Relaxed structures: Ag2Al3

Films of Ag2Al3 with (10-11) faces were cut to different thicknesses. Each has the bulk's composition, and bare surfaces. Indices refer to the conventional cell of the ordered crystal (R-3m). On the cubic axes of the simpler crystal in which Al and Ag aren't told apart, (10-11) is of the type {733}. The in-plane lattice was held at the bulk's, and all atoms relaxed.

The (10-11) surface of Ag2Al3 (R-3m), 5.1 Å film, relaxed in r2SCAN (VASP):
10
Lattice="11.0361 0.0191 0 -0.3976 2.9168 0 0 0 17.5864" pbc="T T F"
Ag 1.978 0.27 6.509
Al 4.337 0.591 7.5
Al -0.116 1.47 7.527
Al 6.329 2.348 7.636
Ag 8.744 2.678 8.502
Ag 2.299 1.799 9.085
Al 4.715 2.128 9.95
Al 0.522 0.071 10.06
Al 7.104 0.969 10.086
Ag 9.464 1.29 11.078

The (10-11) surface of Ag2Al3 (R-3m), 5.1 Å film, relaxed in PBEsol (VASP):
10
Lattice="10.9218 0 0 -0.3986 2.9236 0 0 0 17.5864" pbc="T T F"
Ag 1.939 0.264 6.526
Al 4.292 0.585 7.517
Al -0.147 1.469 7.518
Al 6.28 2.345 7.594
Ag 8.652 2.668 8.543
Ag 2.27 1.798 9.044
Al 4.642 2.122 9.992
Al 0.546 0.074 10.069
Al 7.028 0.958 10.069
Ag 9.381 1.279 11.061

The (10-11) surface of Ag2Al3 (R-3m), 7.6 Å film, relaxed in r2SCAN (VASP):
15
Lattice="11.0361 0.0191 0 -0.3976 2.9168 0 0 0 20.1339" pbc="T T F"
Ag 2.093 0.285 6.746
Al 6.381 2.355 6.97
Al -0.123 1.469 7.531
Al 4.522 0.617 8.154
Ag 8.66 2.666 8.334
Ag 2.284 1.797 9.179
Al 6.862 0.935 9.485
Al 0.403 0.055 10.067
Al 4.582 2.11 10.649
Ag 9.16 1.249 10.955
Ag 2.784 0.38 11.8
Al 6.922 2.429 11.98
Al 0.531 1.558 12.602
Al 5.063 0.69 13.164
Ag 9.351 2.76 13.388

The (10-11) surface of Ag2Al3 (R-3m), 7.6 Å film, relaxed in PBEsol (VASP):
15
Lattice="10.9218 0 0 -0.3986 2.9236 0 0 0 20.1339" pbc="T T F"
Ag 2.094 0.286 6.766
Al 6.359 2.356 6.937
Al -0.123 1.472 7.5
Al 4.474 0.61 8.11
Ag 8.584 2.659 8.365
Ag 2.257 1.797 9.181
Al 6.801 0.927 9.493
Al 0.399 0.054 10.067
Al 4.519 2.105 10.641
Ag 9.063 1.236 10.953
Ag 2.737 0.373 11.769
Al 6.847 2.422 12.024
Al 0.522 1.56 12.634
Al 4.962 0.676 13.197
Ag 9.226 2.747 13.367

The (10-11) surface of Ag2Al3 (R-3m), 10.2 Å film, relaxed in r2SCAN (VASP):
20
Lattice="11.0361 0.0191 0 -0.3976 2.9168 0 0 0 22.6814" pbc="T T F"
Ag 2.092 0.285 6.694
Al 6.375 2.355 7.084
Al -0.117 1.47 7.561
Al 4.481 0.611 8.063
Ag 8.666 2.667 8.378
Ag 2.269 1.795 9.148
Al 6.844 0.933 9.531
Al 0.374 0.051 10.086
Al 4.557 2.107 10.63
Ag 9.139 1.246 10.991
Ag 2.706 0.369 11.691
Al 6.89 2.425 12.051
Al 0.434 1.545 12.595
Al 5 0.682 13.15
Ag 9.178 2.737 13.534
Ag 2.78 1.865 14.303
Al 7.363 1.004 14.618
Al 0.925 0.126 15.121
Al 5.071 2.177 15.598
Ag 9.752 1.33 15.987

The (10-11) surface of Ag2Al3 (R-3m), 10.2 Å film, relaxed in PBEsol (VASP):
20
Lattice="10.9218 0 0 -0.3986 2.9236 0 0 0 22.6814" pbc="T T F"
Ag 2.073 0.283 6.724
Al 6.345 2.354 7.05
Al -0.13 1.471 7.543
Al 4.427 0.604 8.029
Ag 8.583 2.659 8.42
Ag 2.238 1.794 9.156
Al 6.78 0.924 9.525
Al 0.37 0.05 10.084
Al 4.495 2.102 10.621
Ag 9.047 1.233 11.003
Ag 2.672 0.364 11.679
Al 6.825 2.419 12.06
Al 0.427 1.547 12.597
Al 4.938 0.673 13.156
Ag 9.082 2.727 13.526
Ag 2.737 1.862 14.261
Al 7.292 0.994 14.652
Al 0.927 0.126 15.139
Al 4.976 2.167 15.631
Ag 9.646 1.315 15.957
